CuNiInSb (P21)

This crystal was built from Ni2InSb (Pmn21; itself made from NiGe by substitution) by making a 2 + 2 superlattice of Ni and Cu (100) planes (on the ordered crystal's own axes).

The geometry is from PBE (GPAW, 600 eV cutoff) under symmetry constraints. Values from the machine-learned potential SevenNet-0 and LDA (VASP) follow a separate relaxation.

Computing times, on virtual CPUs of a shared server
Method | k-points | One run
PBE (GPAW) | 5×5×4 | 6.9 min on 8 CPUs
LDA (VASP) | 5×5×4 | not given
r2SCAN (VASP) | 5×5×4 | not given
SevenNet-0 | n/a | under 1 s on 1 CPU
One run is the wall time to compute the 16-atom cell from scratch, at fixed geometry with those k-points, plus any analysis of its bands, orbitals and charges, which differs between methods.

The cell's proportions changed by 34% as it relaxed. The density of states is a broadened average over interpolated bands, and can be 20% or more from the value at the Fermi level itself. The properties listed below are for a state with no moment on Ni.

Property | Method and value
Formation energy (eV/atom) | PBE gives −0.055, SevenNet-0 gives −0.092, LDA gives −0.084
Volume per atom (Å³) | PBE gives 17.98, SevenNet-0 gives 17.78, LDA gives 16.57
Bulk modulus (GPa) | SevenNet-0 gives 89
Density of states within 0.4 eV of E_F (states/eV per atom) | PBE gives 0.40, LDA gives 0.37

It has no band gap in PBE.

At 0 K, SevenNet-0 finds no imaginary vibration in a supercell of 64 atoms.

The crystal is monoclinic (P21). Its primitive cell in POSCAR format:
CuNiInSb
1.0
0 -5.1635 0
-6.7118 0 0.3308
0.411 0 -8.3194
Cu Ni In Sb
4 4 4 4
Direct
0.6264 0.7328 0.7514
0.3508 0.7736 0.4925
0.8508 0.2264 0.7575
0.1264 0.2672 0.4986
0.638 0.7746 0.2485
0.3657 0.6836 0.0008
0.8657 0.3164 0.2492
0.138 0.2254 0.0015
0.1374 0.8957 0.7821
0.13 0.9459 0.2319
0.63 0.0541 0.0181
0.6374 0.1043 0.4679
0.8777 0.5718 0.0099
0.8741 0.6271 0.4817
0.3741 0.3729 0.7683
0.3777 0.4282 0.2401